Relaxed structures: ScCoC2

In ScCoC2, a fraction x of the Sc atoms was replaced by Lu. Every composition used one cell of 12 atoms with 3 of these sites, and the atoms and the lattice relaxed.

ScCoC2 (Amm2), relaxed in N12 (VASP):
{"group": "Amm2", "cell": {"a": 3.15, "b": 4.403, "c": 5.797}, "sites": [["C", "4e", 0.5, 0.1515, 0.695], ["Co", "2b", 0.5, 0, 0.3786], ["Sc", "2a", 0, 0, 0.0022]]}

ScCoC2 (Amm2), relaxed in r2SCAN+rVV10 (our DFT code):
{"group": "Amm2", "cell": {"a": 3.231, "b": 4.416, "c": 5.796}, "sites": [["C", "4e", 0.5, 0.1548, 0.6947], ["Co", "2b", 0.5, 0, 0.3812], ["Sc", "2a", 0, 0, 0.0003]]}

LuSc2Co3C6 (C2), relaxed in PBEsol (our DFT code):
{"group": "C2", "cell": {"a": 7.91, "b": 5.792, "c": 5.505, "beta": 92.29}, "sites": [["C", "4c", 0.0533, 0.804, 0.6013], ["C", "4c", 0.1171, 0.3062, 0.7271], ["C", "4c", 0.219, 0.305, 0.936], ["Co", "2b", 0, 0.1199, 0.5], ["Co", "4c", 0.1689, 0.6179, 0.8299], ["Lu", "2a", 0, 0.0008, 0], ["Sc", "4c", 0.1654, 0.5002, 0.3339]]}

LuSc2Co3C6 (C2), relaxed in N12 (VASP):
{"group": "C2", "cell": {"a": 7.831, "b": 5.839, "c": 5.463, "beta": 91.81}, "sites": [["C", "4c", 0.0527, 0.804, 0.5982], ["C", "4c", 0.1183, 0.3071, 0.7292], ["C", "4c", 0.2171, 0.3056, 0.9339], ["Co", "2b", 0, 0.1225, 0.5], ["Co", "4c", 0.1699, 0.6201, 0.8295], ["Lu", "2a", 0, 0.9973, 0], ["Sc", "4c", 0.1651, 0.4969, 0.334]]}

LuSc2Co3C6 (C2), relaxed in r2SCAN+rVV10 (our DFT code):
{"group": "C2", "cell": {"a": 7.948, "b": 5.83, "c": 5.514, "beta": 92.82}, "sites": [["C", "4c", 0.0531, 0.8048, 0.6012], ["C", "4c", 0.1168, 0.3068, 0.7276], ["C", "4c", 0.2187, 0.3057, 0.936], ["Co", "2b", 0, 0.1194, 0.5], ["Co", "4c", 0.1688, 0.6174, 0.8299], ["Lu", "2a", 0, 0.9998, 0], ["Sc", "4c", 0.1655, 0.4993, 0.334]]}

LuSc2Co3C6 (C2), relaxed in HSE06 (our DFT code):
{"group": "C2", "cell": {"a": 7.913, "b": 5.892, "c": 5.483, "beta": 92.98}, "sites": [["C", "4c", 0.0539, 0.8072, 0.6], ["C", "4c", 0.1167, 0.3095, 0.7275], ["C", "4c", 0.2173, 0.3083, 0.9366], ["Co", "2b", 0, 0.1168, 0.5], ["Co", "4c", 0.1691, 0.615, 0.8294], ["Lu", "2a", 0, 0.9972, 0], ["Sc", "4c", 0.1656, 0.4967, 0.334]]}

Lu2ScCo3C6 (C2), relaxed in PBEsol (our DFT code):
{"group": "C2", "cell": {"a": 8.019, "b": 5.826, "c": 5.549, "beta": 93.27}, "sites": [["C", "4c", 0.0505, 0.4731, 0.6054], ["C", "4c", 0.113, 0.9711, 0.7324], ["C", "4c", 0.2178, 0.9722, 0.9375], ["Co", "2b", 0, 0.7832, 0.5], ["Co", "4c", 0.1648, 0.2851, 0.8361], ["Lu", "4c", 0.1676, 0.1675, 0.3331], ["Sc", "2a", 0, 0.6661, 0]]}

Lu2ScCo3C6 (C2), relaxed in N12 (VASP):
{"group": "C2", "cell": {"a": 7.951, "b": 5.882, "c": 5.512, "beta": 92.93}, "sites": [["C", "4c", 0.0486, 0.474, 0.6034], ["C", "4c", 0.1143, 0.9715, 0.7351], ["C", "4c", 0.2173, 0.9729, 0.9347], ["Co", "2b", 0, 0.7851, 0.5], ["Co", "4c", 0.164, 0.2873, 0.8367], ["Lu", "4c", 0.1679, 0.1641, 0.3333], ["Sc", "2a", 0, 0.6627, 0]]}

Lu2ScCo3C6 (C2), relaxed in r2SCAN+rVV10 (our DFT code):
{"group": "C2", "cell": {"a": 8.05, "b": 5.866, "c": 5.556, "beta": 93.73}, "sites": [["C", "4c", 0.0504, 0.4739, 0.6051], ["C", "4c", 0.1134, 0.972, 0.7323], ["C", "4c", 0.218, 0.973, 0.9371], ["Co", "2b", 0, 0.7825, 0.5], ["Co", "4c", 0.1649, 0.2844, 0.8361], ["Lu", "4c", 0.1676, 0.1665, 0.333], ["Sc", "2a", 0, 0.6653, 0]]}

LuCoC2 (Amm2), relaxed in r2SCAN (our DFT code):
{"group": "Amm2", "cell": {"a": 3.435, "b": 4.442, "c": 5.911}, "sites": [["C", "4e", 0.5, 0.1549, 0.3067], ["Co", "2b", 0.5, 0, 0.6162], ["Lu", "2a", 0, 0, 0.9995]]}

LuCoC2 (Amm2), relaxed in PBEsol (our DFT code):
{"group": "Amm2", "cell": {"a": 3.394, "b": 4.443, "c": 5.86}, "sites": [["C", "4e", 0.5, 0.1554, 0.6942], ["Co", "2b", 0.5, 0, 0.3832], ["Lu", "2a", 0, 0, 0.9994]]}

LuCoC2 (Amm2), relaxed in N12 (VASP):
{"group": "Amm2", "cell": {"a": 3.366, "b": 4.426, "c": 5.923}, "sites": [["C", "4e", 0.5, 0.1517, 0.3066], ["Co", "2b", 0.5, 0, 0.6187], ["Lu", "2a", 0, 0, 0.9972]]}

LuCoC2 (Amm2), relaxed in r2SCAN+rVV10 (our DFT code):
{"group": "Amm2", "cell": {"a": 3.413, "b": 4.436, "c": 5.901}, "sites": [["C", "4e", 0.5, 0.1552, 0.3067], ["Co", "2b", 0.5, 0, 0.616], ["Lu", "2a", 0, 0, 0.9997]]}
